Relaxed structures: HfWO5

In HfWO5, every Hf atom was replaced by Ti, Zr, Mo or Sn. Each began in the structure of HfWO5, and the atoms and the lattice relaxed within its symmetry.

ZrWO5 (I4mm), unstable to distortion according to a learned potential, relaxed in PBE (GPAW):
{"group": "I4mm", "cell": {"a": 5.328, "c": 9.734}, "sites": [["O", "2a", 0, 0, 0.9895], ["O", "8c", 0.2397, 0.2397, 0.7525], ["W", "2a", 0, 0, 0.803], ["Zr", "2a", 0, 0, 0.1975]]}

MoWO5 (I4mm), unstable to distortion according to a learned potential, relaxed in PBE (GPAW):
{"group": "I4mm", "cell": {"a": 5.255, "c": 9.058}, "sites": [["Mo", "2a", 0, 0, 0.2066], ["O", "2a", 0, 0, 0.0004], ["O", "8c", 0.2482, 0.2482, 0.7489], ["W", "2a", 0, 0, 0.7975]]}

TiWO5 (I4mm), held on the lattice of HfWO5, relaxed in PBE (GPAW):
{"group": "I4mm", "cell": {"a": 5.33, "c": 9.694}, "sites": [["O", "2a", 0, 0, 0.992], ["O", "8c", 0.2458, 0.2458, 0.7512], ["Ti", "2a", 0, 0, 0.2005], ["W", "2a", 0, 0, 0.8025]]}
